Relaxed structures: SrCaTi2O6

Biaxial strain was applied to SrCaTi2O6 in the (001) plane. Positive strain is tensile. The atoms and the rest of the lattice relaxed, so that the only stress is the imposed one.

SrCaTi2O6 (I-42m), -1.6% biaxial strain in the (001) plane, relaxed in PBEsol (VASP):
{"group": "I-42m", "cell": {"a": 5.326, "c": 7.902}, "sites": [["Ca", "2b", 0, 0, 0.5], ["O", "4c", 0, 0.5, 0], ["O", "8i", 0.1974, 0.1974, 0.7389], ["Sr", "2a", 0, 0, 0], ["Ti", "4d", 0, 0.5, 0.25]]}

SrCaTi2O6 (I-42m), -0.8% biaxial strain in the (001) plane, relaxed in PBEsol (VASP):
{"group": "I-42m", "cell": {"a": 5.369, "c": 7.857}, "sites": [["Ca", "2b", 0, 0, 0.5], ["O", "4c", 0, 0.5, 0], ["O", "8i", 0.2, 0.2, 0.7394], ["Sr", "2a", 0, 0, 0], ["Ti", "4d", 0, 0.5, 0.25]]}

SrCaTi2O6 (I-42m), +0.8% biaxial strain in the (001) plane, relaxed in PBEsol (VASP):
{"group": "I-42m", "cell": {"a": 5.456, "c": 7.773}, "sites": [["Ca", "2b", 0, 0, 0.5], ["O", "4c", 0, 0.5, 0], ["O", "8i", 0.205, 0.205, 0.7403], ["Sr", "2a", 0, 0, 0], ["Ti", "4d", 0, 0.5, 0.25]]}

SrCaTi2O6 (I-42m), +1.6% biaxial strain in the (001) plane, relaxed in PBEsol (VASP):
{"group": "I-42m", "cell": {"a": 5.499, "c": 7.735}, "sites": [["Ca", "2b", 0, 0, 0.5], ["O", "4c", 0, 0.5, 0], ["O", "8i", 0.2072, 0.2072, 0.7407], ["Sr", "2a", 0, 0, 0], ["Ti", "4d", 0, 0.5, 0.25]]}

SrCaTi2O6 (I-42m), +1.6% biaxial strain in the (001) plane, other dimensions held, relaxed in PBEsol (VASP):
{"group": "I-42m", "cell": {"a": 5.499, "c": 7.814}, "sites": [["Ca", "2b", 0, 0, 0.5], ["O", "4c", 0, 0.5, 0], ["O", "8i", 0.2067, 0.2067, 0.7407], ["Sr", "2a", 0, 0, 0], ["Ti", "4d", 0, 0.5, 0.25]]}
